Relaxed structures: MgCd2ZnSe4

One point defect at a time was put into MgCd2ZnSe4: Mg-on-Zn antisite; Zn-on-Cd antisite; Cd interstitial. The perfect cell has 32 atoms. Its lattice was held, and the atoms relaxed.

MgCd2ZnSe4 (P-42m), relaxed in HSE06:
{"group": "P-42m", "cell": {"a": 5.986, "c": 5.981}, "sites": [["Cd", "2f", 0, 0.5, 0.5], ["Mg", "1d", 0.5, 0.5, 0], ["Se", "4n", 0.2438, 0.2438, 0.7667], ["Zn", "1a", 0, 0, 0]]}

A neutral Mg-on-Zn antisite in MgCd2ZnSe4 (P-42m), 32-atom cell, relaxed in HSE06:
{"group": "I-42m", "cell": {"a": 11.972, "c": 11.962}, "sites": [["Cd", "16j", 0.0002, 0.2515, 0.7489], ["Mg", "2a", 0, 0, 0], ["Mg", "8i", 0.2483, 0.2483, 0.4995], ["Se", "8i", 0.121, 0.121, 0.3826], ["Se", "8i", 0.1261, 0.1261, 0.8798], ["Se", "16j", 0.1214, 0.3778, 0.1159], ["Zn", "2b", 0, 0, 0.5], ["Zn", "4c", 0, 0.5, 0]]}

A neutral Mg-on-Zn antisite in MgCd2ZnSe4 (P-42m), 32-atom cell, relaxed in PBEsol:
{"group": "I-42m", "cell": {"a": 11.878, "c": 11.831}, "sites": [["Cd", "16j", 0.0001, 0.2519, 0.7486], ["Mg", "2a", 0, 0, 0], ["Mg", "8i", 0.2478, 0.2478, 0.4996], ["Se", "8i", 0.12, 0.12, 0.3823], ["Se", "8i", 0.1264, 0.1264, 0.8788], ["Se", "16j", 0.1204, 0.3785, 0.1159], ["Zn", "2b", 0, 0, 0.5], ["Zn", "4c", 0, 0.5, 0]]}

A neutral Mg-on-Zn antisite in MgCd2ZnSe4 (P-42m), 32-atom cell, relaxed in r2SCAN:
{"group": "I-42m", "cell": {"a": 11.934, "c": 11.938}, "sites": [["Cd", "16j", 0.0001, 0.2518, 0.7487], ["Mg", "2a", 0, 0, 0], ["Mg", "8i", 0.2481, 0.2481, 0.4994], ["Se", "8i", 0.1206, 0.1206, 0.383], ["Se", "8i", 0.1262, 0.1262, 0.8799], ["Se", "16j", 0.1209, 0.3781, 0.1153], ["Zn", "2b", 0, 0, 0.5], ["Zn", "4c", 0, 0.5, 0]]}

A neutral Zn-on-Cd antisite in MgCd2ZnSe4 (P-42m), 32-atom cell, relaxed in HSE06:
{"group": "I222", "cell": {"a": 11.962, "b": 11.972, "c": 11.972}, "sites": [["Cd", "2a", 0, 0, 0], ["Cd", "2c", 0, 0, 0.5], ["Cd", "2d", 0, 0.5, 0], ["Cd", "8k", 0.0001, 0.2523, 0.7481], ["Mg", "8k", 0.2476, 0.4998, 0.2517], ["Se", "8k", 0.1258, 0.379, 0.6152], ["Se", "8k", 0.1328, 0.1289, 0.877], ["Se", "8k", 0.134, 0.1277, 0.377], ["Se", "8k", 0.1346, 0.3704, 0.121], ["Zn", "2b", 0, 0.5, 0.5], ["Zn", "8k", 0.2473, 0.2526, 0.4993]]}

A neutral Zn-on-Cd antisite in MgCd2ZnSe4 (P-42m), 32-atom cell, relaxed in PBEsol:
{"group": "I222", "cell": {"a": 11.831, "b": 11.878, "c": 11.878}, "sites": [["Cd", "2a", 0, 0, 0], ["Cd", "2c", 0, 0, 0.5], ["Cd", "2d", 0, 0.5, 0], ["Cd", "8k", 0.0003, 0.2526, 0.7481], ["Mg", "8k", 0.2476, 0.4999, 0.2517], ["Se", "8k", 0.1253, 0.3787, 0.6141], ["Se", "8k", 0.1326, 0.1297, 0.8777], ["Se", "8k", 0.1338, 0.1286, 0.3778], ["Se", "8k", 0.1347, 0.3695, 0.12], ["Zn", "2b", 0, 0.5, 0.5], ["Zn", "8k", 0.247, 0.253, 0.4995]]}

A neutral Zn-on-Cd antisite in MgCd2ZnSe4 (P-42m), 32-atom cell, relaxed in r2SCAN:
{"group": "I222", "cell": {"a": 11.934, "b": 11.934, "c": 11.938}, "sites": [["Cd", "2a", 0, 0, 0], ["Cd", "2b", 0, 0.5, 0.5], ["Cd", "2c", 0, 0, 0.5], ["Cd", "8k", 0.2475, 0.2519, 0.0003], ["Mg", "8k", 0.0002, 0.2518, 0.7526], ["Se", "8k", 0.1207, 0.3856, 0.1257], ["Se", "8k", 0.128, 0.1228, 0.3654], ["Se", "8k", 0.1292, 0.3773, 0.6333], ["Se", "8k", 0.1302, 0.1204, 0.8647], ["Zn", "2d", 0, 0.5, 0], ["Zn", "8k", 0.2471, 0.4993, 0.753]]}

A neutral Cd interstitial in MgCd2ZnSe4 (P-42m), 32-atom cell, relaxed in HSE06:
{"group": "I-42m", "cell": {"a": 11.972, "c": 11.962}, "sites": [["Cd", "2b", 0, 0, 0.5], ["Cd", "8f", 0, 0.2502, 0], ["Cd", "8g", 0, 0.2522, 0.5], ["Mg", "4d", 0, 0.5, 0.25], ["Mg", "4e", 0, 0, 0.2477], ["Se", "8i", 0.1261, 0.1261, 0.1323], ["Se", "8i", 0.1381, 0.1381, 0.6438], ["Se", "16j", 0.1261, 0.3725, 0.3685], ["Zn", "8i", 0.2419, 0.2419, 0.2579]]}

A neutral Cd interstitial in MgCd2ZnSe4 (P-42m), 32-atom cell, relaxed in PBEsol:
{"group": "I-42m", "cell": {"a": 11.878, "c": 11.831}, "sites": [["Cd", "2b", 0, 0, 0.5], ["Cd", "8f", 0, 0.2508, 0], ["Cd", "8g", 0, 0.2503, 0.5], ["Mg", "4d", 0, 0.5, 0.25], ["Mg", "4e", 0, 0, 0.2475], ["Se", "8i", 0.127, 0.127, 0.1317], ["Se", "8i", 0.1384, 0.1384, 0.6442], ["Se", "16j", 0.1266, 0.3713, 0.3688], ["Zn", "8i", 0.2416, 0.2416, 0.2583]]}

A neutral Cd interstitial in MgCd2ZnSe4 (P-42m), 32-atom cell, relaxed in r2SCAN:
{"group": "I-42m", "cell": {"a": 11.934, "c": 11.938}, "sites": [["Cd", "2b", 0, 0, 0.5], ["Cd", "8f", 0, 0.2506, 0], ["Cd", "8g", 0, 0.2506, 0.5], ["Mg", "4d", 0, 0.5, 0.25], ["Mg", "4e", 0, 0, 0.2476], ["Se", "8i", 0.1265, 0.1265, 0.1327], ["Se", "8i", 0.1385, 0.1385, 0.6451], ["Se", "16j", 0.126, 0.3718, 0.3682], ["Zn", "8i", 0.2418, 0.2418, 0.2583]]}
